Computed properties of Ca2Al3GaSe8 (Pm)

Ca2Al3GaSe8 was built from BaGa2Se4 (Cccm) by replacing 75% of the Ga by Al in an ordered pattern, then replacing Ba by Ca.

Method
We optimised the atoms and lattice with plane-wave HSE06 in VASP, keeping the symmetry. For comparison we relaxed it with r2SCAN (VASP) and the machine-learned potential MACE-MPA-0.

Computing times, on virtual CPUs of a shared Intel Xeon server
Method | k-points | One run
HSE06 (VASP) | 3×3×2 | 11 min on 16 CPUs
r2SCAN (VASP) | 4×4×2 | 2.9 min on 4 CPUs
DD-RSH-CAM (VASP) | 3×3×1 | 3.4 min on 8 CPUs
MACE-MPA-0 | n/a | under 1 s on 1 CPU
One run is the wall time to compute the 14-atom cell from scratch, at fixed geometry with those k-points, plus any analysis of its bands, orbitals and charges, which differs between methods. One run of DD-RSH-CAM (VASP) leaves out the run for its permittivity. Semilocal runs correct the energies, forces and stresses of HSE06 (VASP) for a coarse k-mesh, and a single run's time leaves them out.

The HSE06 k-mesh is coarse, which can put its gap about 0.05 eV off.

Properties
Property | Method and value
Band gap (eV) | HSE06 gives 3.52, r2SCAN gives 3.00
Formation energy (eV/atom) | HSE06 gives −1.314, r2SCAN gives −1.343, MACE-MPA-0 gives −1.166
Volume per atom (Å³) | HSE06 gives 25.42, r2SCAN gives 25.45, MACE-MPA-0 gives 26.16
Bulk modulus (GPa) | MACE-MPA-0 gives 35
Harmonic-mean hole mass (m_e) | r2SCAN gives 0.64

In HSE06 the gap is indirect; the valence edge is mainly Se p.

Stability
At 0 K, MACE-MPA-0 finds no imaginary vibration in a supercell of 56 atoms.

Structure
The crystal is monoclinic, Pm (No. 6), with a = 6.182 Å, b = 10.689 Å, c = 6.187 Å, β = 119.5°. Its sites are Al 1a (0.736, 0, 0.260), 1a (0.263, 0, 0.740), 1b (0.262, 1/2, 0.736); Ga 1b (0.739, 1/2, 0.265); Se 2c (0.499, 0.1707, 0.000), 2c (0.004, 0.3282, 0.502), 1a (0.849, 0, 0.688), 1a (0.150, 0, 0.311), 1b (0.690, 1/2, 0.848), 1b (0.307, 1/2, 0.148); Ca 2c (0.999, 0.2499, 0.000).